Relaxed structures: TiSnO4

In TiSnO4, one Sn atom in 5 was replaced by Ga or In. All runs used one cell of 30 atoms, in which the atoms and the lattice relaxed.

Ga substituting for Sn in TiSnO4 (I-4m2), 1 in 5, spin-polarized, relaxed in PBE (VASP):
30
Lattice="5.7941 1.9083 5.2338 1.9358 -5.7382 -5.2338 -1.9358 5.7382 -5.2338" pbc="T T T"
Ti -0.003 1.874 -7.832
O 3.911 1.923 -5.898
O 0.011 2.083 -5.817
Sn 1.976 1.894 -5.266
Sn 1.923 -2.03 -5.219
O 1.877 -0.037 -4.682
O 1.955 -4.019 -4.583
O 1.928 3.821 -4.625
O 1.961 -1.927 -3.104
O 5.767 -1.907 -3.104
O 1.975 1.903 -3.084
O 1.881 5.74 -3.084
Ti 1.89 -0.016 -2.646
Ti 5.795 0.03 -2.598
O 5.793 1.906 -2.619
Ti 1.928 3.821 -2.625
O 3.861 -3.856 -2.201
O 3.867 0.022 -2.201
O 0.009 3.778 -2.164
O 3.847 3.865 -2.164
O 1.882 -0.019 -0.664
O 5.781 -0.179 -0.583
O 1.928 3.821 -0.592
Sn 3.817 0.01 -0.032
Sn 3.869 3.934 0.015
O 3.915 1.941 0.552
O 3.838 5.923 0.651
Ti 3.902 1.921 2.588
O 5.793 1.906 2.981
Ga 5.793 1.906 5.033

In substituting for Sn in TiSnO4 (I-4m2), 1 in 5, spin-polarized, relaxed in PBE (VASP):
{"group": "I-4", "cell": {"a": 8.714, "c": 10.442}, "sites": [["In", "2a", 0, 0, 0], ["O", "4e", 0, 0, 0.2247], ["O", "4f", 0, 0.5, 0.0561], ["O", "8g", 0.0946, 0.7018, 0.7116], ["O", "8g", 0.1015, 0.697, 0.294], ["O", "8g", 0.1021, 0.2022, 0.5547], ["O", "8g", 0.1036, 0.2014, 0.9355], ["Sn", "8g", 0.1001, 0.6995, 0.5024], ["Ti", "2c", 0, 0.5, 0.25], ["Ti", "8g", 0.0991, 0.1964, 0.7488]]}
